Relaxed structures: MnWN2

One point defect at a time was put into MnWN2: N vacancy; Mn vacancy; W vacancy. The perfect cell has 32 atoms. Its lattice was held, and the atoms relaxed.

A neutral N vacancy in MnWN2 (P63/mmc), 32-atom cell, spin-polarized, relaxed in PBEsol:
{"group": "P3m1", "cell": {"a": 5.661, "c": 10.59}, "sites": [["Mn", "1b", "1/3", "2/3", 0.0003], ["Mn", "1b", "1/3", "2/3", 0.4984], ["Mn", "3d", 0.3342, 0.1671, 0.4992], ["Mn", "3d", 0.336, 0.168, 0.9987], ["N", "1a", 0, 0, 0.3728], ["N", "1c", "2/3", "1/3", 0.6244], ["N", "1c", "2/3", "1/3", 0.8796], ["N", "3d", 0.0021, 0.501, 0.3771], ["N", "3d", 0.1654, 0.3308, 0.8821], ["N", "3d", 0.1669, 0.3339, 0.6244], ["N", "3d", 0.5011, 0.0021, 0.12], ["W", "1b", "1/3", "2/3", 0.2483], ["W", "1b", "1/3", "2/3", 0.752], ["W", "3d", 0.3324, 0.1662, 0.7517], ["W", "3d", 0.3333, 0.1667, 0.2475]]}

A neutral N vacancy in MnWN2 (P63/mmc), 32-atom cell, spin-polarized, relaxed in r2SCAN (doubtful):
{"group": "P3m1", "cell": {"a": 5.848, "c": 11.185}, "sites": [["Mn", "1b", "1/3", "2/3", 0.5002], ["Mn", "1b", "1/3", "2/3", 0.9986], ["Mn", "3d", 0.3219, 0.161, 0.0019], ["Mn", "3d", 0.3323, 0.1661, 0.4999], ["N", "1a", 0, 0, 0.3648], ["N", "1c", "2/3", "1/3", 0.6355], ["N", "1c", "2/3", "1/3", 0.8663], ["N", "3d", 0.0008, 0.5004, 0.366], ["N", "3d", 0.1665, 0.3331, 0.6355], ["N", "3d", 0.1666, 0.3333, 0.866], ["N", "3d", 0.5003, 0.0005, 0.1342], ["W", "1b", "1/3", "2/3", 0.2488], ["W", "1b", "1/3", "2/3", 0.7501], ["W", "3d", 0.3337, 0.1668, 0.7512], ["W", "3d", 0.3342, 0.1671, 0.2498]]}

A neutral Mn vacancy in MnWN2 (P63/mmc), 32-atom cell, spin-polarized, relaxed in PBEsol:
{"group": "P-3m1", "cell": {"a": 5.661, "c": 10.59}, "sites": [["Mn", "1b", 0, 0, 0.5], ["Mn", "3e", 0, 0.5, 0], ["Mn", "3f", 0, 0.5, 0.5], ["N", "2d", "1/3", "2/3", 0.6221], ["N", "2d", "1/3", "2/3", 0.8778], ["N", "6i", 0.1654, 0.3309, 0.3772], ["N", "6i", 0.1708, 0.3417, 0.1239], ["W", "2c", 0, 0, 0.2409], ["W", "6i", 0.002, 0.501, 0.2504]]}

A neutral Mn vacancy in MnWN2 (P63/mmc), 32-atom cell, spin-polarized, relaxed in r2SCAN (doubtful):
{"group": "P-3m1", "cell": {"a": 5.848, "c": 11.185}, "sites": [["Mn", "1b", 0, 0, 0.5], ["Mn", "3e", 0, 0.5, 0], ["Mn", "3f", 0, 0.5, 0.5], ["N", "2d", "1/3", "2/3", 0.6351], ["N", "2d", "1/3", "2/3", 0.8656], ["N", "6i", 0.1655, 0.3311, 0.3633], ["N", "6i", 0.1705, 0.3411, 0.1343], ["W", "2c", 0, 0, 0.2412], ["W", "6i", 0.0019, 0.5009, 0.2491]]}

A neutral W vacancy in MnWN2 (P63/mmc), 32-atom cell, spin-polarized, relaxed in PBEsol:
{"group": "P-6m2", "cell": {"a": 5.661, "c": 10.59}, "sites": [["Mn", "2g", 0, 0, 0.2237], ["Mn", "6n", 0.008, 0.504, 0.2472], ["N", "2h", "1/3", "2/3", 0.3737], ["N", "2i", "2/3", "1/3", 0.1246], ["N", "6n", 0.17, 0.3399, 0.1329], ["N", "6n", 0.3331, 0.1666, 0.3735], ["W", "1b", 0, 0, 0.5], ["W", "3j", 0.0022, 0.5011, 0], ["W", "3k", 0.5012, 0.0023, 0.5]]}
